Crystal record: Mn2SnO4 (Imma)

The starting structure is Materials Project mp-36884.

Method
VASP relaxed the atoms and the lattice in PBE+U, with PBE PAW potentials (O, Mn_pv, Sn_d), a 520 eV cutoff, Gaussian smearing of 0.05 eV, U = 3.9 eV on Mn d and 5×5×5 k-points along the computed cell's own vectors. r2SCAN was run once at that geometry, with no U, from the same starting spins. The spins are collinear and spin–orbit coupling is left out, so no moment has an orbital part. An atom's moment is the part within a sphere round it, so the atoms' moments needn't add up to the cell's. In a test, such moments on V to Ni lay typically 0.2 to 0.4 μB from measured ordered moments. In a test, a search of spin orders like the one below ended with antiparallel spins for three in four known antiferromagnets, and with parallel ones for seven in eight ferromagnets.

Computing times, on virtual CPUs of a shared Intel Xeon server
Method | k-points | Work | Runs | Total CPU time
PBE+U (VASP) | 5×5×5 | 1 cell of 14 atoms, relaxed | 6 | 61 min
r2SCAN (VASP) | 5×5×5 | 1 cell of 14 atoms, fixed geometry | 1 | 28 min
A total includes any relaxation, mostly from another method's geometry, and further runs for band edges, spin states, other properties or references, whose cells and meshes can differ.

The PBE+U formation energy is against the pure elements, each relaxed by the same method but with no U on Mn. It includes the fitted corrections of Wang et al. (2021) that the Materials Project uses: −0.687 eV for each O and −1.668 eV for each Mn. In a test on known compounds, such values lay typically 0.05 eV per atom from measured enthalpies, and over 0.18 in one case of ten. It doesn't show whether the crystal is stable against other compounds.

Results
Net spin moment of the 14-atom cell: PBE+U gives 0.00 μB, r2SCAN gives 0.02 μB
Formation energy: PBE+U gives −2.065 eV/atom
Volume: PBE+U gives 13.11 Å³ per atom

In PBE+U the state given has antiparallel spins that cancel, and a gap at the computed k-points. Its spins started with sizes of 5 μB on Mn. The crystal was first relaxed from a start with parallel spins, and two other patterns of signs were then tried at that geometry. The lower lay 27 meV per atom of Mn below the first state, so it was relaxed in its turn and is the one given. The first had parallel spins, with a net moment of 20.00 μB for this cell. An order that wasn't tried may lie lower. The relaxation kept the symmetry of the atoms and their starting spins. Any distortions of under 0.02 Å were then averaged out.

Structure
The crystal is orthorhombic, Imma (No. 74), with a = 6.306 Å, b = 6.410 Å, c = 9.082 Å. These and the sites are of the conventional cell, and the computed one has 14 atoms.

Element | Site | Position | Spin moment in PBE+U (μB) | Spin moment in r2SCAN (μB)
O | 8i | 0.2265, 1/4, 0.5012 | 0.00 | 0.00
O | 8h | 0, 0.0149, 0.7274 | −0.02 | −0.02
Mn | 4e | 0, 1/4, 0.1406 | 4.59 | 4.48
Mn | 4d | 1/4, 1/4, 3/4 | −4.60 | −4.51
Sn | 4b | 0, 0, 1/2 | 0.02 | 0.02